Relaxed structures: ScCu4Al

In ScCu4Al, one Al atom in 4 was replaced by Si or Ge. All runs used one cell of 24 atoms, in which the atoms and the lattice relaxed.

ScCu4Al (F-43m), relaxed in PBEsol (our DFT code):
{"group": "F-43m", "cell": {"a": 6.862}, "sites": [["Al", "4d", 0.25, 0.25, 0.75], ["Cu", "16e", 0.1247, 0.1247, 0.3753], ["Sc", "4a", 0, 0, 0]]}

ScCu4Al (F-43m), relaxed in SOGGA (VASP):
{"group": "F-43m", "cell": {"a": 6.851}, "sites": [["Al", "4d", 0.25, 0.25, 0.75], ["Cu", "16e", 0.1247, 0.1247, 0.3753], ["Sc", "4a", 0, 0, 0]]}

ScCu4Al (F-43m), relaxed in LDA (VASP):
{"group": "F-43m", "cell": {"a": 6.794}, "sites": [["Al", "4d", 0.25, 0.25, 0.75], ["Cu", "16e", 0.1247, 0.1247, 0.3753], ["Sc", "4a", 0, 0, 0]]}

ScCu4Al (F-43m), relaxed in r2SCAN+SOC (our DFT code):
{"group": "F-43m", "cell": {"a": 6.892}, "sites": [["Al", "4d", 0.25, 0.25, 0.75], ["Cu", "16e", 0.1247, 0.1247, 0.3753], ["Sc", "4a", 0, 0, 0]]}

ScCu4Al (F-43m), relaxed in HSE06 (our DFT code):
{"group": "F-43m", "cell": {"a": 6.959}, "sites": [["Al", "4d", 0.25, 0.25, 0.75], ["Cu", "16e", 0.1247, 0.1247, 0.3753], ["Sc", "4a", 0, 0, 0]]}

Si substituting for Al in ScCu4Al (F-43m), 1 in 4, relaxed in r2SCAN (our DFT code):
{"group": "P-43m", "cell": {"a": 6.877}, "sites": [["Al", "3d", 0, 0, 0.5], ["Cu", "4e", 0.1253, 0.1253, 0.1253], ["Cu", "12i", 0.1233, 0.3738, 0.3738], ["Sc", "4e", 0.2522, 0.2522, 0.7478], ["Si", "1b", 0.5, 0.5, 0.5]]}

Si substituting for Al in ScCu4Al (F-43m), 1 in 4, relaxed in PBEsol (our DFT code):
{"group": "P-43m", "cell": {"a": 6.847}, "sites": [["Al", "3d", 0, 0, 0.5], ["Cu", "4e", 0.1253, 0.1253, 0.1253], ["Cu", "12i", 0.1236, 0.374, 0.374], ["Sc", "4e", 0.2522, 0.2522, 0.7478], ["Si", "1b", 0.5, 0.5, 0.5]]}

Si substituting for Al in ScCu4Al (F-43m), 1 in 4, relaxed in SOGGA (VASP):
{"group": "P-43m", "cell": {"a": 6.834}, "sites": [["Al", "3d", 0, 0, 0.5], ["Cu", "4e", 0.1253, 0.1253, 0.1253], ["Cu", "12i", 0.1239, 0.3741, 0.3741], ["Sc", "4e", 0.2521, 0.2521, 0.7479], ["Si", "1b", 0.5, 0.5, 0.5]]}

Si substituting for Al in ScCu4Al (F-43m), 1 in 4, relaxed in r2SCAN+SOC (our DFT code):
{"group": "P-43m", "cell": {"a": 6.877}, "sites": [["Al", "3d", 0, 0, 0.5], ["Cu", "4e", 0.1253, 0.1253, 0.1253], ["Cu", "12i", 0.1233, 0.3738, 0.3738], ["Sc", "4e", 0.2522, 0.2522, 0.7478], ["Si", "1b", 0.5, 0.5, 0.5]]}

Si substituting for Al in ScCu4Al (F-43m), 1 in 4, relaxed in HSE06 (our DFT code):
{"group": "P-43m", "cell": {"a": 6.944}, "sites": [["Al", "3d", 0, 0, 0.5], ["Cu", "4e", 0.1252, 0.1252, 0.1252], ["Cu", "12i", 0.1232, 0.3737, 0.3737], ["Sc", "4e", 0.2523, 0.2523, 0.7477], ["Si", "1b", 0.5, 0.5, 0.5]]}

Ge substituting for Al in ScCu4Al (F-43m), 1 in 4, relaxed in r2SCAN (our DFT code):
{"group": "P-43m", "cell": {"a": 6.893}, "sites": [["Al", "3d", 0, 0, 0.5], ["Cu", "4e", 0.1249, 0.1249, 0.1249], ["Cu", "12i", 0.121, 0.3725, 0.3725], ["Ge", "1b", 0.5, 0.5, 0.5], ["Sc", "4e", 0.2522, 0.2522, 0.7478]]}

Ge substituting for Al in ScCu4Al (F-43m), 1 in 4, relaxed in PBEsol (our DFT code):
{"group": "P-43m", "cell": {"a": 6.862}, "sites": [["Al", "3d", 0, 0, 0.5], ["Cu", "4e", 0.1249, 0.1249, 0.1249], ["Cu", "12i", 0.1214, 0.3728, 0.3728], ["Ge", "1b", 0.5, 0.5, 0.5], ["Sc", "4e", 0.2521, 0.2521, 0.7479]]}

Ge substituting for Al in ScCu4Al (F-43m), 1 in 4, relaxed in SOGGA (VASP):
{"group": "P-43m", "cell": {"a": 6.85}, "sites": [["Al", "3d", 0, 0, 0.5], ["Cu", "4e", 0.125, 0.125, 0.125], ["Cu", "12i", 0.1218, 0.373, 0.373], ["Ge", "1b", 0.5, 0.5, 0.5], ["Sc", "4e", 0.252, 0.252, 0.748]]}

Ge substituting for Al in ScCu4Al (F-43m), 1 in 4, relaxed in LDA (VASP):
{"group": "P-43m", "cell": {"a": 6.793}, "sites": [["Al", "3d", 0, 0, 0.5], ["Cu", "4e", 0.1249, 0.1249, 0.1249], ["Cu", "12i", 0.1215, 0.3728, 0.3728], ["Ge", "1b", 0.5, 0.5, 0.5], ["Sc", "4e", 0.2522, 0.2522, 0.7478]]}

Ge substituting for Al in ScCu4Al (F-43m), 1 in 4, relaxed in r2SCAN+SOC (our DFT code):
{"group": "P-43m", "cell": {"a": 6.893}, "sites": [["Al", "3d", 0, 0, 0.5], ["Cu", "4e", 0.1249, 0.1249, 0.1249], ["Cu", "12i", 0.121, 0.3725, 0.3725], ["Ge", "1b", 0.5, 0.5, 0.5], ["Sc", "4e", 0.2522, 0.2522, 0.7478]]}

Ge substituting for Al in ScCu4Al (F-43m), 1 in 4, relaxed in HSE06 (our DFT code):
{"group": "P-43m", "cell": {"a": 6.96}, "sites": [["Al", "3d", 0, 0, 0.5], ["Cu", "4e", 0.1249, 0.1249, 0.1249], ["Cu", "12i", 0.1212, 0.3727, 0.3727], ["Ge", "1b", 0.5, 0.5, 0.5], ["Sc", "4e", 0.252, 0.252, 0.748]]}
